Relaxed structures: MgCdSSe

One point defect at a time was put into MgCdSSe: Se-on-S antisite (next to 2 Cd and 2 Mg); Cd interstitial; O interstitial. The perfect cell has 36 atoms. Its lattice was held, and the atoms relaxed.

MgCdSSe (Cm), relaxed in HSE06:
{"group": "Cm", "cell": {"a": 13.856, "b": 4.185, "c": 11.801, "beta": 115.32}, "sites": [["Cd", "2a", 0.1703, 0.5, 0.8266], ["Cd", "2a", 0.172, 0.5, 0.3437], ["Cd", "2a", 0.3338, 0, 0.1757], ["Mg", "2a", 0.0013, 0, 0.4946], ["Mg", "2a", 0.3301, 0, 0.6677], ["Mg", "2a", 0.492, 0.5, 0.9912], ["S", "2a", 0.1678, 0, 0.4677], ["S", "2a", 0.3367, 0.5, 0.785], ["S", "2a", 0.3373, 0.5, 0.3005], ["Se", "2a", 0.0012, 0.5, 0.1226], ["Se", "2a", 0.1639, 0, 0.9588], ["Se", "2a", 0.4934, 0, 0.6157]]}

A neutral Se-on-S antisite (next to 2 Cd and 2 Mg) in MgCdSSe (Cm), 36-atom cell, relaxed in HSE06:
36
Lattice="6.9278 -6.2778 -0.003 -6.9278 -6.2778 0.003 5.043 0 -10.669" pbc="T T T"
Se 4.45 -10.463 -9.379
Se 4.437 -6.278 -9.369
Se 4.45 -2.093 -9.379
Cd 1.871 -10.471 -8.803
Cd 1.854 -6.278 -8.796
Cd 1.871 -2.085 -8.803
S 1.297 -8.381 -7.474
S 8.174 -6.278 -7.484
S 1.297 -4.174 -7.474
Cd -1.209 -8.429 -7.038
Cd 5.673 -6.278 -7.011
Cd -1.209 -4.126 -7.038
S 5.005 -8.357 -5.677
Se -1.927 -6.278 -5.675
S 5.005 -4.198 -5.677
Mg 2.565 -8.373 -5.393
Mg 9.386 -6.278 -5.38
Mg 2.565 -4.183 -5.393
Se 1.824 -10.446 -4.086
Se 1.868 -6.278 -4.094
Se 1.824 -2.11 -4.086
Mg 6.235 -8.376 -3.54
Mg -0.629 -6.278 -3.462
Mg 6.235 -4.18 -3.54
S -1.182 -8.378 -2.272
S 5.756 -6.278 -2.296
S -1.182 -4.178 -2.272
Cd -3.698 -8.369 -1.847
Cd 3.248 -6.278 -1.846
Cd -3.698 -4.187 -1.847
Se 2.482 -8.368 -0.442
Se -4.446 -6.278 -0.439
Se 2.482 -4.188 -0.442
Mg -0.059 -8.371 -0.089
Mg 6.872 -6.278 -0.104
Mg -0.059 -4.184 -0.089

A neutral Se-on-S antisite (next to 2 Cd and 2 Mg) in MgCdSSe (Cm), 36-atom cell, relaxed in PBEsol:
36
Lattice="6.8825 -6.2423 0.0031 -6.8825 -6.2423 -0.0031 5.0006 0 -10.588" pbc="T T T"
Se 4.406 -10.404 -9.286
Se 4.391 -6.242 -9.277
Se 4.406 -2.08 -9.286
Cd 1.825 -6.242 -8.733
Cd 8.726 -4.17 -8.738
Cd 1.844 -2.072 -8.741
S 1.276 -8.334 -7.436
S 8.109 -6.242 -7.44
S 1.276 -4.15 -7.436
Cd -1.199 -8.384 -6.987
Cd 5.637 -6.242 -6.956
Cd -1.199 -4.101 -6.987
S 4.983 -8.309 -5.648
Se -1.906 -6.242 -5.649
S 4.983 -4.176 -5.648
Mg 2.552 -8.326 -5.363
Mg 2.552 -4.159 -5.363
Mg 9.325 -6.242 -5.341
Se 1.861 -6.242 -4.06
Se 1.815 -10.385 -4.049
Se 1.815 -2.099 -4.049
Mg 6.188 -8.329 -3.508
Mg 6.188 -4.156 -3.508
Mg -0.629 -6.242 -3.435
S -1.187 -8.331 -2.252
S 5.709 -6.242 -2.272
S -1.187 -4.153 -2.252
Cd -3.675 -8.322 -1.833
Cd 3.227 -6.242 -1.829
Cd -3.675 -4.162 -1.833
Se 2.469 -8.32 -0.439
Se -4.414 -6.242 -0.442
Se 2.469 -4.165 -0.439
Mg -0.068 -8.324 -0.077
Mg 6.818 -6.242 -0.087
Mg -0.068 -4.161 -0.077

A neutral Se-on-S antisite (next to 2 Cd and 2 Mg) in MgCdSSe (Cm), 36-atom cell, relaxed in r2SCAN:
36
Lattice="6.9208 -6.2699 -0.0031 -6.9208 -6.2699 0.0031 5.0382 0 -10.6575" pbc="T T T"
Se 4.444 -10.449 -9.369
Se 4.431 -6.27 -9.359
Se 4.444 -2.09 -9.369
Cd 1.866 -10.459 -8.795
Cd 1.847 -6.27 -8.788
Cd 1.866 -2.081 -8.795
S 1.297 -8.371 -7.465
S 8.164 -6.27 -7.475
S 1.297 -4.169 -7.465
Cd -1.207 -8.421 -7.032
Cd 5.664 -6.27 -7.005
Cd -1.207 -4.119 -7.032
S 4.999 -8.347 -5.667
Se -1.925 -6.27 -5.67
S 4.999 -4.193 -5.667
Mg 2.562 -8.363 -5.385
Mg 9.379 -6.27 -5.374
Mg 2.562 -4.177 -5.385
Se 1.822 -10.434 -4.084
Se 1.866 -6.27 -4.091
Se 1.822 -2.106 -4.084
Mg 6.231 -8.365 -3.535
Mg -0.627 -6.27 -3.461
Mg 6.231 -4.175 -3.535
S -1.177 -8.367 -2.269
S 5.755 -6.27 -2.292
S -1.177 -4.173 -2.269
Cd -3.691 -8.359 -1.847
Cd 3.248 -6.27 -1.846
Cd -3.691 -4.181 -1.847
Se 2.477 -8.358 -0.443
Se -4.444 -6.27 -0.44
Se 2.477 -4.182 -0.443
Mg -0.061 -8.36 -0.085
Mg 6.864 -6.27 -0.1
Mg -0.061 -4.18 -0.085

A neutral Cd interstitial in MgCdSSe (Cm), 36-atom cell, relaxed in HSE06:
37
Lattice="6.9278 -6.2778 -0.003 -6.9278 -6.2778 0.003 5.043 0 -10.669" pbc="T T T"
Se 4.361 -10.537 -9.66
Se 4.361 -2.019 -9.66
Se 4.443 -6.278 -9.374
Cd 8.814 -8.283 -8.816
Cd 8.814 -4.273 -8.816
Cd 1.908 -6.278 -8.664
Cd -1.031 -6.278 -8.578
S 1.474 -8.496 -7.428
S 8.227 -6.278 -7.399
S 1.474 -4.06 -7.428
Cd 5.724 -6.278 -7.044
Cd -0.998 -8.271 -6.685
Cd -0.998 -4.285 -6.685
S 5.068 -8.401 -5.738
S 5.068 -4.155 -5.738
Mg 2.657 -8.419 -5.343
S -2.048 -6.278 -5.329
Mg 9.4 -6.278 -5.255
Mg 2.657 -4.136 -5.343
Se 1.808 -6.278 -4.182
Se 1.819 -10.425 -4.014
Se 1.819 -2.131 -4.014
Mg 6.231 -8.437 -3.593
Mg 6.231 -4.119 -3.593
Mg -0.665 -6.278 -3.387
S 5.578 -6.278 -2.629
S -1.199 -8.383 -2.265
S -1.199 -4.172 -2.265
Cd 3.126 -6.278 -1.905
Cd -3.693 -8.384 -1.789
Cd -3.693 -4.171 -1.789
Mg 6.713 -6.278 -0.568
Se 2.458 -8.34 -0.434
Se -4.492 -6.278 -0.425
Se 2.458 -4.216 -0.434
Mg -0.064 -8.365 -0.115
Mg -0.064 -4.191 -0.115

A neutral Cd interstitial in MgCdSSe (Cm), 36-atom cell, relaxed in PBEsol:
37
Lattice="6.8825 -6.2423 0.0031 -6.8825 -6.2423 -0.0031 5.0006 0 -10.588" pbc="T T T"
Se 4.373 -10.416 -9.4
Se 4.373 -2.068 -9.4
Se 4.469 -6.242 -9.296
Cd 8.735 -8.257 -8.746
Cd 8.735 -4.227 -8.746
Cd 1.991 -6.242 -8.616
Cd -0.779 -6.242 -8.472
S 1.378 -8.442 -7.391
S 8.154 -6.242 -7.379
S 1.378 -4.042 -7.391
Cd 5.694 -6.242 -6.969
Cd -1.146 -8.348 -6.774
Cd -1.146 -4.136 -6.774
S 4.99 -8.299 -5.662
S 4.99 -4.186 -5.662
S -2.012 -6.242 -5.462
Mg 2.575 -8.363 -5.314
Mg 9.352 -6.242 -5.259
Mg 2.575 -4.122 -5.314
Se 1.786 -6.242 -4.127
Se 1.802 -10.384 -4
Se 1.802 -2.1 -4
Mg 6.186 -8.362 -3.536
Mg 6.186 -4.123 -3.536
Mg -0.698 -6.242 -3.449
S 5.569 -6.242 -2.471
S -1.194 -8.332 -2.273
S -1.194 -4.152 -2.273
Cd 3.107 -6.242 -1.882
Cd -3.665 -8.336 -1.81
Cd -3.665 -4.148 -1.81
Se 2.462 -8.304 -0.438
Se -4.406 -6.242 -0.449
Mg 6.701 -6.242 -0.386
Se 2.462 -4.18 -0.438
Mg -0.065 -8.327 -0.124
Mg -0.065 -4.158 -0.124

A neutral Cd interstitial in MgCdSSe (Cm), 36-atom cell, relaxed in r2SCAN:
37
Lattice="6.9208 -6.2699 -0.0031 -6.9208 -6.2699 0.0031 5.0382 0 -10.6575" pbc="T T T"
Se 4.381 -10.506 -9.595
Se 4.381 -2.034 -9.595
Se 4.446 -6.27 -9.367
Cd 8.806 -8.266 -8.812
Cd 8.806 -4.274 -8.812
Cd -0.939 -6.27 -8.554
Cd 1.925 -6.27 -8.647
S 1.46 -8.499 -7.424
S 8.211 -6.27 -7.392
S 1.46 -4.041 -7.424
Cd 5.711 -6.27 -7.033
Cd -1.041 -8.291 -6.728
Cd -1.041 -4.249 -6.728
S 5.047 -8.378 -5.72
S 5.047 -4.162 -5.72
S -2.054 -6.27 -5.363
Mg 2.636 -8.411 -5.338
Mg 9.386 -6.27 -5.254
Mg 2.636 -4.129 -5.338
Se 1.799 -6.27 -4.185
Se 1.813 -10.415 -4.012
Se 1.813 -2.124 -4.012
Mg 6.225 -8.419 -3.583
Mg 6.225 -4.121 -3.583
Mg -0.673 -6.27 -3.414
S 5.587 -6.27 -2.585
S -1.189 -8.371 -2.268
S -1.189 -4.169 -2.268
Cd 3.121 -6.27 -1.913
Cd -3.682 -8.375 -1.795
Cd -3.682 -4.165 -1.795
Mg 6.717 -6.27 -0.515
Se 2.459 -8.33 -0.438
Se -4.475 -6.27 -0.435
Se 2.459 -4.21 -0.438
Mg -0.063 -8.355 -0.113
Mg -0.063 -4.185 -0.113

A neutral O interstitial in MgCdSSe (Cm), 36-atom cell, relaxed in HSE06:
37
Lattice="6.9278 -6.2778 -0.003 -6.9278 -6.2778 0.003 5.043 0 -10.669" pbc="T T T"
O 4.839 -10.587 -10.391
Se 4.55 -6.379 -9.441
Se 4.519 -1.994 -9.366
Cd 1.996 -6.405 -8.787
Cd 1.941 -2.152 -8.767
Se 4.273 -10.105 -8.726
Cd 8.577 -4.284 -8.641
S 1.273 -8.392 -7.361
S 8.195 -6.416 -7.367
S 1.415 -4.284 -7.449
Cd -1.237 -8.4 -6.966
Cd 5.663 -6.42 -7.029
Cd -0.979 -4.32 -6.711
S 5.075 -4.274 -5.714
S 5.036 -8.457 -5.601
S -1.876 -6.375 -5.541
Mg 2.66 -4.264 -5.353
Mg 2.593 -8.444 -5.304
Mg -4.326 -6.349 -5.316
Se 1.904 -2.189 -4.059
Se 1.9 -10.541 -4.03
Se 1.906 -6.329 -4.041
Mg 6.287 -4.264 -3.568
Mg -0.619 -2.158 -3.498
Mg -0.602 -6.351 -3.44
S -1.128 -8.464 -2.308
S 5.788 -6.346 -2.326
S -1.092 -4.237 -2.238
Cd -3.619 -8.451 -1.818
Cd 3.298 -6.35 -1.798
Cd -3.599 -4.262 -1.795
Se 2.57 -8.445 -0.404
Se -4.342 -6.366 -0.41
Se 2.549 -4.251 -0.381
Mg 0.041 -12.448 -0.185
Mg 0.024 -8.652 -0.155
Mg -0.007 -4.179 -0.028

A neutral O interstitial in MgCdSSe (Cm), 36-atom cell, relaxed in PBEsol:
37
Lattice="6.8825 -6.2423 0.0031 -6.8825 -6.2423 -0.0031 5.0006 0 -10.588" pbc="T T T"
O 4.765 -10.507 -10.325
Se 4.509 -6.34 -9.37
Se 4.473 -1.972 -9.271
Cd 1.976 -6.379 -8.726
Cd 1.912 -2.144 -8.701
Se 4.239 -10.012 -8.627
Cd 8.528 -4.267 -8.552
S 1.406 -4.269 -7.415
S 1.251 -8.343 -7.315
S 8.124 -6.39 -7.313
Cd 5.617 -6.396 -6.986
Cd -1.231 -8.36 -6.914
Cd -0.961 -4.322 -6.676
S 5.055 -4.263 -5.694
S 5.007 -8.426 -5.59
S -1.857 -6.348 -5.513
Mg 2.576 -8.4 -5.267
Mg -4.297 -6.312 -5.285
Mg 2.65 -4.241 -5.321
Se 1.891 -10.483 -3.982
Se 1.901 -6.291 -4.001
Se 1.894 -2.181 -4.022
Mg 6.238 -4.242 -3.54
Mg -0.624 -2.151 -3.486
Mg -0.6 -6.306 -3.414
S -1.139 -8.412 -2.305
S 5.739 -6.314 -2.307
S -1.093 -4.208 -2.215
Cd -3.6 -8.402 -1.802
Cd 3.278 -6.307 -1.775
Cd -3.574 -4.239 -1.771
Se 2.556 -8.393 -0.398
Se -4.32 -6.331 -0.405
Se 2.55 -4.225 -0.362
Mg 0.02 -12.375 -0.167
Mg 0.012 -8.579 -0.16
Mg -0.003 -4.138 -0.014

A neutral O interstitial in MgCdSSe (Cm), 36-atom cell, relaxed in r2SCAN:
37
Lattice="6.9208 -6.2699 -0.0031 -6.9208 -6.2699 0.0031 5.0382 0 -10.6575" pbc="T T T"
O 4.81 -10.573 -10.414
Se 4.546 -6.361 -9.439
Se 4.513 -1.985 -9.355
Cd 1.997 -6.402 -8.78
Cd 1.936 -2.148 -8.757
Se 4.278 -10.1 -8.716
Cd 8.572 -4.278 -8.621
S 8.185 -6.411 -7.352
S 1.428 -4.281 -7.443
S 1.27 -8.377 -7.347
Cd -1.24 -8.389 -6.959
Cd 5.651 -6.418 -7.028
Cd -0.962 -4.327 -6.709
S 5.074 -4.273 -5.709
S 5.029 -8.456 -5.603
S -1.876 -6.368 -5.53
Mg 2.59 -8.434 -5.294
Mg -4.323 -6.341 -5.304
Mg 2.664 -4.26 -5.342
Se 1.902 -2.189 -4.055
Se 1.898 -10.527 -4.022
Se 1.906 -6.32 -4.034
Mg 6.284 -4.258 -3.562
Mg -0.617 -2.159 -3.503
Mg -0.598 -6.339 -3.435
S -1.125 -8.45 -2.309
S 5.783 -6.343 -2.332
S -1.087 -4.228 -2.233
Cd -3.612 -8.436 -1.816
Cd 3.298 -6.342 -1.791
Cd -3.594 -4.254 -1.788
Se 2.556 -8.435 -0.398
Se -4.345 -6.356 -0.406
Se 2.555 -4.242 -0.375
Mg 0.033 -12.439 -0.186
Mg 0.011 -8.632 -0.148
Mg 0.001 -4.164 -0.027
